Relaxed structures: Mo3Al8

One point defect at a time was put into Mo3Al8: Al vacancy (site 1 of 4); Mo vacancy (12-fold site); Mo vacancy (11-fold site). The perfect cell has 33 atoms. Its lattice was held, and the atoms relaxed.

Mo3Al8 (C2/m), relaxed in r2SCAN+D3(BJ)-ATM:
{"group": "C2/m", "cell": {"a": 9.147, "b": 3.619, "c": 9.99, "beta": 100.9}, "sites": [["Al", "4i", 0.0395, 0.5, 0.8205], ["Al", "4i", 0.132, 0.5, 0.4583], ["Al", "4i", 0.1865, 0, 0.2777], ["Al", "4i", 0.2278, 0.5, 0.0902], ["Mo", "2a", 0, 0, 0], ["Mo", "4i", 0.0946, 0, 0.6594]]}

A neutral Al vacancy (site 1 of 4) in Mo3Al8 (C2/m), 33-atom cell, relaxed in r2SCAN:
32
Lattice="-4.5855 -5.4463 0.0016 -4.5855 5.4463 0.0016 1.897 0 -9.845" pbc="T T T"
Mo -2.625 -1.877 -9.824
Mo 1.816 0 -9.815
Mo -2.625 1.877 -9.824
Al -5.302 -1.648 -9.096
Al -5.302 1.648 -9.096
Al -0.76 0 -8.974
Al -3.412 -3.629 -8.064
Al -3.346 0 -8.127
Al -3.412 3.629 -8.064
Al -1.459 -1.864 -7.2
Al -1.459 1.864 -7.2
Al -6.059 0 -7.123
Mo -4.174 -1.789 -6.459
Mo -4.174 1.789 -6.459
Mo 0.407 0 -6.384
Al -2.367 -3.552 -5.348
Al -2.347 0 -5.349
Al -2.367 3.552 -5.348
Al -4.96 -3.52 -4.46
Al -4.92 0 -4.477
Al -4.96 3.52 -4.46
Mo -7.76 0 -3.586
Mo -3.103 -1.817 -3.355
Mo -3.103 1.817 -3.355
Al -1.237 0 -2.711
Al -5.829 -1.702 -2.581
Al -5.829 1.702 -2.581
Al -3.837 -3.723 -1.761
Al -3.837 3.723 -1.761
Al -3.921 0 -1.697
Al -1.912 -1.839 -0.868
Al -1.912 1.839 -0.868

A neutral Al vacancy (site 1 of 4) in Mo3Al8 (C2/m), 33-atom cell, relaxed in PBEsol:
32
Lattice="-4.5825 -5.4369 -0.0025 -4.5825 5.4369 -0.0025 1.887 0 -9.8277" pbc="T T T"
Mo -2.629 -1.879 -9.811
Mo 1.805 0 -9.795
Mo -2.629 1.879 -9.811
Al -5.302 -1.638 -9.094
Al -5.302 1.638 -9.094
Al -0.765 0 -8.96
Al -3.412 -3.625 -8.053
Al -3.35 0 -8.125
Al -3.412 3.625 -8.053
Al -1.465 -1.862 -7.191
Al -1.465 1.862 -7.191
Al -6.06 0 -7.114
Mo -4.175 -1.785 -6.457
Mo -4.175 1.785 -6.457
Mo 0.409 0 -6.36
Al -2.371 -3.539 -5.34
Al -2.354 0 -5.345
Al -2.371 3.539 -5.34
Al -4.964 -3.504 -4.455
Al -4.917 0 -4.477
Al -4.964 3.504 -4.455
Mo -7.767 0 -3.602
Mo -3.108 -1.816 -3.347
Mo -3.108 1.816 -3.347
Al -1.243 0 -2.715
Al -5.829 -1.691 -2.575
Al -5.829 1.691 -2.575
Al -3.836 -3.724 -1.759
Al -3.836 3.724 -1.759
Al -3.927 0 -1.693
Al -1.911 -1.833 -0.869
Al -1.911 1.833 -0.869

A neutral Al vacancy (site 1 of 4) in Mo3Al8 (C2/m), 33-atom cell, relaxed in r2SCAN+D3(BJ)-ATM:
32
Lattice="-4.5733 -5.429 0 -4.5733 5.429 0 1.8885 0 -9.8103" pbc="T T T"
Mo -2.622 -1.871 -9.792
Mo 1.808 0 -9.781
Mo -2.622 1.871 -9.792
Al -5.289 -1.638 -9.069
Al -5.289 1.638 -9.069
Al -0.76 0 -8.942
Al -3.338 0 -8.098
Al -3.405 -3.618 -8.038
Al -3.405 3.618 -8.038
Al -1.457 -1.86 -7.177
Al -1.457 1.86 -7.177
Al -6.047 0 -7.101
Mo -4.165 -1.783 -6.437
Mo 0.402 0 -6.362
Mo -4.165 1.783 -6.437
Al -2.362 -3.542 -5.33
Al -2.34 0 -5.332
Al -2.362 3.542 -5.33
Al -4.91 0 -4.463
Al -4.95 -3.509 -4.445
Al -4.95 3.509 -4.445
Mo -7.74 0 -3.574
Mo -3.096 -1.811 -3.346
Mo -3.096 1.811 -3.346
Al -1.234 0 -2.703
Al -5.816 -1.692 -2.569
Al -5.816 1.692 -2.569
Al -3.83 -3.71 -1.757
Al -3.83 3.71 -1.757
Al -3.909 0 -1.692
Al -1.908 -1.833 -0.866
Al -1.908 1.833 -0.866

A neutral Mo vacancy (12-fold site) in Mo3Al8 (C2/m), 33-atom cell, relaxed in r2SCAN:
{"group": "C2/m", "cell": {"a": 9.171, "b": 10.893, "c": 10.026, "beta": 100.93}, "sites": [["Al", "4i", 0.0445, 0.5, 0.8229], ["Al", "4i", 0.1318, 0.5, 0.4572], ["Al", "4i", 0.1912, 0, 0.2868], ["Al", "4i", 0.2254, 0.5, 0.0914], ["Al", "8j", 0.039, 0.1568, 0.8298], ["Al", "8j", 0.1309, 0.1688, 0.4593], ["Al", "8j", 0.186, 0.3327, 0.277], ["Al", "8j", 0.2318, 0.1669, 0.0913], ["Mo", "4g", 0, 0.3325, 0], ["Mo", "4i", 0.0959, 0, 0.6583], ["Mo", "8j", 0.0928, 0.3318, 0.6606]]}

A neutral Mo vacancy (12-fold site) in Mo3Al8 (C2/m), 33-atom cell, relaxed in PBEsol:
{"group": "C2/m", "cell": {"a": 9.165, "b": 10.874, "c": 10.007, "beta": 100.84}, "sites": [["Al", "4i", 0.0434, 0.5, 0.8226], ["Al", "4i", 0.1316, 0.5, 0.4575], ["Al", "4i", 0.1916, 0, 0.287], ["Al", "4i", 0.2252, 0.5, 0.0914], ["Al", "8j", 0.0389, 0.1562, 0.8307], ["Al", "8j", 0.1306, 0.1689, 0.4594], ["Al", "8j", 0.1862, 0.3326, 0.2773], ["Al", "8j", 0.2322, 0.1671, 0.0916], ["Mo", "4g", 0, 0.3326, 0], ["Mo", "4i", 0.0955, 0, 0.6579], ["Mo", "8j", 0.0924, 0.3316, 0.6605]]}

A neutral Mo vacancy (12-fold site) in Mo3Al8 (C2/m), 33-atom cell, relaxed in r2SCAN+D3(BJ)-ATM:
{"group": "C2/m", "cell": {"a": 9.147, "b": 10.858, "c": 9.99, "beta": 100.9}, "sites": [["Al", "4i", 0.0442, 0.5, 0.8228], ["Al", "4i", 0.1319, 0.5, 0.4573], ["Al", "4i", 0.1913, 0, 0.2867], ["Al", "4i", 0.2255, 0.5, 0.0914], ["Al", "8j", 0.0389, 0.1564, 0.8301], ["Al", "8j", 0.131, 0.1688, 0.4593], ["Al", "8j", 0.186, 0.3326, 0.2769], ["Al", "8j", 0.2318, 0.1668, 0.0912], ["Mo", "4g", 0, 0.3325, 0], ["Mo", "4i", 0.0958, 0, 0.6581], ["Mo", "8j", 0.0928, 0.3317, 0.6606]]}

A neutral Mo vacancy (11-fold site) in Mo3Al8 (C2/m), 33-atom cell, relaxed in r2SCAN:
32
Lattice="-4.5855 -5.4463 0.0016 -4.5855 5.4463 0.0016 1.897 0 -9.845" pbc="T T T"
Al -0.775 0 -8.964
Al -5.38 -1.806 -8.948
Al -5.38 1.806 -8.948
Al -3.411 -3.634 -8.086
Al -3.406 0 -8.083
Al -3.411 3.634 -8.086
Al -1.523 -1.829 -7.134
Al -6.097 0 -7.056
Al -1.523 1.829 -7.134
Mo -4.201 -1.823 -6.469
Mo 0.365 0 -6.469
Mo -4.201 1.823 -6.469
Al -2.378 -3.623 -5.313
Al -2.288 0 -5.335
Al -2.378 3.623 -5.313
Al -4.953 -3.6 -4.523
Al -4.817 0 -4.526
Al -4.953 3.6 -4.523
Mo -3.059 -1.808 -3.344
Mo -3.059 1.808 -3.344
Al -5.747 -1.803 -2.713
Al -1.258 0 -2.673
Al -5.747 1.803 -2.713
Al -3.823 -3.766 -1.882
Al -3.823 3.766 -1.882
Al -3.908 0 -1.752
Al -1.919 -1.84 -0.876
Al -1.919 1.84 -0.876
Al -6.476 0 -0.823
Mo -4.582 -1.841 -0.001
Mo -0.008 0 -0.012
Mo -4.582 1.841 -0.001

A neutral Mo vacancy (11-fold site) in Mo3Al8 (C2/m), 33-atom cell, relaxed in PBEsol:
32
Lattice="-4.5825 -5.4369 -0.0025 -4.5825 5.4369 -0.0025 1.887 0 -9.8277" pbc="T T T"
Al -0.783 0 -8.95
Al -5.385 -1.804 -8.937
Al -5.385 1.804 -8.937
Al -3.417 -3.629 -8.079
Al -3.411 0 -8.075
Al -3.417 3.629 -8.079
Al -1.531 -1.827 -7.122
Al -1.531 1.827 -7.122
Al -6.101 0 -7.05
Mo -4.206 -1.821 -6.458
Mo 0.356 0 -6.457
Mo -4.206 1.821 -6.458
Al -2.386 -3.616 -5.301
Al -2.295 0 -5.33
Al -2.386 3.616 -5.301
Al -4.952 -3.602 -4.52
Al -4.813 0 -4.523
Al -4.952 3.602 -4.52
Mo -3.064 -1.802 -3.342
Mo -3.064 1.802 -3.342
Al -5.741 -1.806 -2.711
Al -1.261 0 -2.672
Al -5.741 1.806 -2.711
Al -3.819 -3.772 -1.892
Al -3.819 3.772 -1.892
Al -3.901 0 -1.746
Al -1.918 -1.837 -0.876
Al -1.918 1.837 -0.876
Al -6.469 0 -0.824
Mo -4.58 -1.84 -0.012
Mo -0.002 0 -0.013
Mo -4.58 1.84 -0.012

A neutral Mo vacancy (11-fold site) in Mo3Al8 (C2/m), 33-atom cell, relaxed in r2SCAN+D3(BJ)-ATM:
32
Lattice="-4.5733 -5.429 0 -4.5733 5.429 0 1.8885 0 -9.8103" pbc="T T T"
Al -5.368 -1.801 -8.919
Al -0.776 0 -8.932
Al -5.368 1.801 -8.919
Al -3.405 -3.622 -8.059
Al -3.399 0 -8.056
Al -3.405 3.622 -8.059
Al -1.522 -1.825 -7.108
Al -1.522 1.825 -7.108
Al -6.083 0 -7.037
Mo -4.192 -1.817 -6.446
Mo 0.361 0 -6.444
Mo -4.192 1.817 -6.446
Al -2.374 -3.619 -5.29
Al -2.285 0 -5.317
Al -2.374 3.619 -5.29
Al -4.943 -3.588 -4.509
Al -4.81 0 -4.512
Al -4.943 3.588 -4.509
Mo -3.053 -1.803 -3.335
Mo -3.053 1.803 -3.335
Al -5.734 -1.794 -2.706
Al -1.254 0 -2.668
Al -5.734 1.794 -2.706
Al -3.812 -3.758 -1.88
Al -3.812 3.758 -1.88
Al -3.896 0 -1.747
Al -1.914 -1.835 -0.875
Al -1.914 1.835 -0.875
Al -6.459 0 -0.823
Mo -4.569 -1.835 -0.004
Mo -0.008 0 -0.011
Mo -4.569 1.835 -0.004
